Computed properties of Ti3MoRu4 (Pmmm)

Ti3MoRu4 was modelled from Ti3NbRu4 (Pmmm) by replacing Nb by Mo.

How was it computed?
r2SCAN: meta-GGA DFT, gave the structure
HSE06: hybrid DFT, relaxed for itself
PBEsol: plane-wave DFT, relaxed for itself
PET-MAD-S 1.6: machine-learned potential, relaxed for itself

Computing times, on virtual CPUs of a shared Intel Xeon server
Method | k-points | One run
r2SCAN | 13×9×5 | 2.1 min on 1 CPU
PBEsol | 13×9×5 | 81 s on 1 CPU
r2SCAN+SOC | 13×9×5 | 2.8 min on 2 CPUs
HSE06 | 11×7×4 | 2 min on 6 CPUs
PET-MAD-S 1.6 | n/a | under 1 s on 1 CPU
One run is the wall time to compute the 8-atom cell from scratch, at fixed geometry with those k-points, plus any analysis of its bands, orbitals and charges, which differs between methods.

A machine-learned potential finds that this structure, once disturbed, distorts and gains at least 8 meV per atom. HSE06 tends to make a metal's bands too wide and its moments too large, so a GGA is often nearer to measurement. The density of states is a broadened average over interpolated bands, and can be 20% or more from the value at the Fermi level itself.

Where are the atoms?
data_Ti3MoRu4
_symmetry_space_group_name_H-M 'Pmmm'
_symmetry_Int_Tables_number 47
_cell_length_a 3.051
_cell_length_b 4.356
_cell_length_c 8.726
_cell_angle_alpha 90
_cell_angle_beta 90
_cell_angle_gamma 90
loop_
_atom_site_label
_atom_site_fract_x
_atom_site_fract_y
_atom_site_fract_z
Ti1 0 0 0
Ti2 0 0.5 0.251
Mo1 0 0 0.5
Ru1 0.5 0.5 0
Ru2 0.5 0.5 0.5
Ru3 0.5 0 0.2455

What does the calculation predict?
Property | r2SCAN | HSE06 | PBEsol | PET-MAD-S 1.6
Formation energy (eV/atom) | −0.546 | −0.658 | −0.478 | −0.576
Volume per atom (Å³) | 14.49 | 14.30 | 14.23 | 14.68
Bulk modulus (GPa) | n/a | n/a | 249 | 172
Density of states at E_F (states/eV per atom) | 0.75 | 0.46 | 0.83 | n/a
Shear modulus (GPa) | n/a | n/a | 92 | 82
Debye temperature from elasticity (K) | n/a | n/a | 431 | 406

It has no band gap in r2SCAN, and the states at the Fermi level are mainly Ru d, Mo d and Ti d. It has none in HSE06 either.

What is known of its stability?
At 0 K, PET-MAD-S 1.6 finds no imaginary vibration in a supercell of 64 atoms.